Hf3TiTa4Ge4 (I4mm)

Hf3TiTa4Ge4 was derived from HfTaGe (P4/nmm) by replacing 25% of the Hf by Ti in an ordered pattern.

How was it computed?
Structure relaxed by r2SCAN in our DFT code. Also run on that structure: AM05 (VASP). Relaxed separately: PBEsol (our DFT code) and the machine-learned potential PET-OMAD-S.

Computing times, on virtual CPUs of a shared AMD EPYC server
Method | k-points | One run
r2SCAN (our DFT code) | 7×7×7 | 2.6 min on 1 CPU
PBEsol (our DFT code) | 7×7×7 | 1.7 min on 1 CPU
AM05 (VASP) | 7×7×7 | not given
r2SCAN+SOC (our DFT code) | 7×7×7 | 2.5 min on 4 CPUs
PET-OMAD-S | n/a | under 1 s on 1 CPU
One run is the wall time to compute the 12-atom cell from scratch, at fixed geometry with those k-points, plus any analysis of its bands, orbitals and charges, which differs between methods.

The density of states is a broadened average over interpolated bands, and can be 20% or more from the value at the Fermi level itself.

Where are the atoms?
The crystal is tetragonal, I4mm (No. 107), with a = 5.400 Å, c = 14.773 Å. Its sites are Ge 2a (0, 0, 0.1144), 2a (0, 0, 0.6171), 4b (0, 1/2, 0.3841); Ti 2a (0, 0, 0.9299); Hf 2a (0, 0, 0.4307), 4b (0, 1/2, 0.0690); Ta 8c (0.250, 0.250, 0.2504).

What is known of its stability?
At 0 K, r2SCAN finds no imaginary vibration at the zone centre, though PET-OMAD-S finds almost no stiffness against one strain. Its r2SCAN energy of mixing from HfTaGe and TiTaGe in the P4/nmm structure is +8 meV/atom.

What does the calculation predict?
Property | r2SCAN | PBEsol | PET-OMAD-S | AM05
Formation energy (eV/atom) | −0.577 | −0.572 | −0.571 | n/a
Volume per atom (Å³) | 17.95 | 17.61 | 17.66 | n/a
Bulk modulus (GPa) | n/a | 169 | n/a | n/a
Density of states within 0.4 eV of E_F (states/eV per atom) | 0.41 | 0.44 | n/a | 0.45

It has no band gap in r2SCAN, and the states at the Fermi level are mainly Ta d and Hf d.